Relaxed structures: GeSb2Te4

The amount of Pb in a sheet of GeSb2Te4 was varied, by putting it in place of one Sb atom (site 2 of 2) in cells of 28 and 14 atoms. In each cell the atoms and the in-plane lattice relaxed.

A sheet of GeSb2Te4, relaxed in r2SCAN (VASP):
7
Lattice="4.2431 0 0 -2.1216 3.6747 0 0 0 24.0148" pbc="T T F"
Te 0 0 6.423
Ge 0 2.45 7.813
Te 2.122 1.225 10.061
Sb 0 0 11.797
Te 0 2.45 13.819
Sb 2.122 1.225 15.834
Te 0 0 17.549

A sheet of GeSb2Te4, relaxed in LDA (CP2K):
7
Lattice="4.1809 0 0 -2.0905 3.6208 0 0 0 24.0148" pbc="T T F"
Te 0 0 6.554
Ge 0 2.414 7.954
Te 2.09 1.207 10.02
Sb 0 0 11.767
Te 0 2.414 13.764
Sb 2.09 1.207 15.758
Te 0 0 17.479

Pb substituting for Sb (site 2 of 2) in a sheet of GeSb2Te4, 12.5% Pb, spin-polarized, relaxed in r2SCAN (VASP):
28
Lattice="8.49 0 0 -4.245 7.3526 0 0 0 24.0148" pbc="T T F"
Te 0.002 0.001 6.427
Te 4.243 0.001 6.427
Te -2.123 3.676 6.41
Te 2.123 3.674 6.427
Ge -0.006 2.455 7.809
Ge 4.252 2.455 7.809
Ge -2.123 6.12 7.809
Ge 2.123 6.127 7.826
Te 2.123 1.225 10.048
Te 6.368 1.215 10.021
Te 0.009 4.907 10.021
Te 4.236 4.907 10.021
Sb 0.001 0 11.797
Sb 4.244 0 11.797
Sb -2.123 3.676 11.8
Sb 2.123 3.676 11.797
Te -0.035 2.471 13.72
Te 4.28 2.471 13.72
Te -2.123 6.087 13.72
Te 2.123 6.127 13.822
Pb 2.123 1.225 15.827
Sb 6.368 1.189 15.907
Sb 0.031 4.92 15.907
Sb 4.214 4.92 15.907
Te -2.123 3.676 17.588
Te 2.123 3.768 17.608
Te 0.079 7.307 17.608
Te 4.166 7.307 17.608

Pb substituting for Sb (site 2 of 2) in a sheet of GeSb2Te4, 12.5% Pb, spin-polarized, relaxed in PBEsol (VASP):
28
Lattice="8.384 0 0 -4.192 7.2607 0 0 0 24.0148" pbc="T T F"
Te -2.096 3.63 6.526
Te 2.096 3.632 6.54
Te 0.002 7.26 6.54
Te 4.19 7.26 6.54
Ge -0.003 2.422 7.932
Ge 4.195 2.422 7.932
Ge -2.096 6.047 7.932
Ge 2.096 6.051 7.963
Te 2.096 1.21 9.992
Te 6.288 1.207 9.98
Te 0.002 4.842 9.98
Te 4.19 4.842 9.98
Sb 0 0 11.762
Sb 4.192 0 11.762
Sb -2.096 3.63 11.794
Sb 2.096 3.631 11.762
Te -0.027 2.436 13.694
Te 4.219 2.436 13.694
Te -2.096 6.019 13.694
Te 2.096 6.051 13.761
Pb 2.096 1.21 15.814
Sb 6.288 1.183 15.817
Sb 0.023 4.854 15.817
Sb 4.169 4.854 15.817
Te -2.096 3.63 17.511
Te 2.096 3.73 17.549
Te 0.086 7.211 17.549
Te 4.106 7.211 17.549

Pb substituting for Sb (site 2 of 2) in a sheet of GeSb2Te4, 12.5% Pb, spin-polarized, relaxed in LDA (CP2K):
28
Lattice="8.3557 0 0 -4.1779 7.2363 0 0 0 24.0148" pbc="T T F"
Te -2.089 3.618 6.528
Te 2.089 3.623 6.545
Te 0.004 7.234 6.545
Te 4.174 7.234 6.545
Ge -0.003 2.414 7.931
Ge 4.18 2.414 7.931
Ge -2.089 6.027 7.931
Ge 2.089 6.03 7.975
Te 2.089 1.206 10.002
Te 6.267 1.21 9.997
Te -0.004 4.822 9.997
Te 4.182 4.822 9.997
Sb -2.089 3.618 11.836
Sb 2.089 3.62 11.76
Sb 0.002 7.235 11.76
Sb 4.176 7.235 11.76
Te -0.012 2.419 13.705
Te 4.19 2.419 13.705
Te -2.089 6.016 13.705
Te 2.089 6.03 13.757
Pb 2.089 1.206 15.817
Sb 6.267 1.186 15.799
Sb 0.018 4.834 15.799
Sb 4.16 4.834 15.799
Te -2.089 3.618 17.5
Te 2.089 3.691 17.519
Te 0.063 7.2 17.519
Te 4.115 7.2 17.519

Pb substituting for Sb (site 2 of 2) in a sheet of GeSb2Te4, 25% Pb, relaxed in r2SCAN (VASP):
14
Lattice="0 7.3852 0 -4.2185 0 0 0 0 24.0148" pbc="T T F"
Te 0 0.006 6.422
Te -2.109 3.684 6.439
Ge -2.109 6.148 7.815
Ge 0 2.448 7.855
Te 0 4.944 9.918
Te -2.109 1.216 9.976
Sb -2.109 3.678 11.687
Sb 0 0 11.831
Te 0 2.484 13.589
Te -2.109 6.091 13.692
Pb -2.109 1.216 15.86
Sb 0 4.998 16.101
Te -2.109 3.763 17.702
Te 0 7.329 17.708

Pb substituting for Sb (site 2 of 2) in a sheet of GeSb2Te4, 25% Pb, relaxed in PBEsol (VASP):
14
Lattice="0 7.2836 0 -4.1712 0 0 0 0 24.0148" pbc="T T F"
Te 0 0.009 6.522
Te -2.086 3.634 6.533
Ge -2.086 6.067 7.933
Ge 0 2.416 7.95
Te 0 4.877 9.918
Te -2.086 1.208 9.953
Sb -2.086 3.639 11.731
Sb 0 7.282 11.782
Te 0 2.461 13.608
Te -2.086 6.015 13.678
Pb -2.086 1.199 15.835
Sb 0 4.902 15.926
Te -2.086 3.722 17.597
Te 0 7.197 17.627

Pb substituting for Sb (site 2 of 2) in a sheet of GeSb2Te4, 25% Pb, relaxed in LDA (CP2K):
14
Lattice="0 7.248 0 -4.1617 0 0 0 0 24.0148" pbc="T T F"
Te -2.081 3.616 6.541
Te 0 7.246 6.537
Ge 0 2.403 7.947
Ge -2.081 6.034 7.956
Te 0 4.844 9.944
Te -2.081 1.21 9.966
Sb -2.081 3.623 11.774
Sb 0 7.246 11.771
Te 0 2.435 13.633
Te -2.081 6.008 13.684
Pb -2.081 1.199 15.831
Sb 0 4.87 15.884
Te -2.081 3.686 17.556
Te 0 7.188 17.568
